Tetragonal YLuCl2F4 from first principles

YLuCl2F4 was built from ScF3 (Pm-3m) by replacing Sc by Lu, then replacing 50% of the Lu by Y in an ordered pattern, then replacing 33.3% of the F by Cl in an ordered pattern.

Method
r2SCAN: meta-GGA DFT (VASP), gave the structure
HSE06@PBE: hybrid DFT (GPAW), at the r2SCAN geometry
PBEsol: plane-wave DFT (GPAW), relaxed for itself
PET-MAD-S 1.6: machine-learned potential, relaxed for itself

Computing times, on virtual CPUs of a shared Intel Xeon server
Method | k-points | One run
r2SCAN (VASP) | 5×5×5 | not given
r2SCAN (GPAW) | 5×5×5 | 4.8 min on 6 CPUs
PBEsol (GPAW) | 5×5×5 | 2.9 min on 2 CPUs
HSE06@PBE (GPAW) | 3×3×3 | 3 min on 2 CPUs
PET-MAD-S 1.6 | n/a | under 1 s on 1 CPU
One run is the wall time to compute the 8-atom cell from scratch, at fixed geometry with those k-points, plus any analysis of its bands, orbitals and charges, which differs between methods.

Properties
Property | r2SCAN | HSE06@PBE | PBEsol | PET-MAD-S 1.6
Band gap (eV) | 6.23 | 7.24 | 5.56 | n/a
Formation energy (eV/atom) | −3.768 | n/a | −3.461 | −3.797
Volume per atom (Å³) | 24.20 | n/a | 23.77 | 24.11
Bulk modulus (GPa) | n/a | n/a | n/a | 65
Harmonic-mean electron mass (m_e) | 1.049 | n/a | 0.997 | n/a

In r2SCAN the gap is nearly direct in this ordered cell; the valence edge is mainly Cl p; the conduction edge is mainly Y d and Lu d. mBJ in the program VASP has no result, as it failed a test of convergence.

Stability
At 0 K, PET-MAD-S 1.6 finds a vibration that is very soft or unstable.

Structure
The crystal is tetragonal, I4/mmm (No. 139), with a = 6.072 Å, c = 10.501 Å. Its sites are Cl 4e (0, 0, 0.2530); F 8h (0.252, 0.252, 0); Y 2a (0, 0, 0); Lu 2b (0, 0, 1/2). Y has 2 Cl at 2.66 and 4 F at 2.16 Å; Lu has 2 Cl at 2.59 and 4 F at 2.13 Å.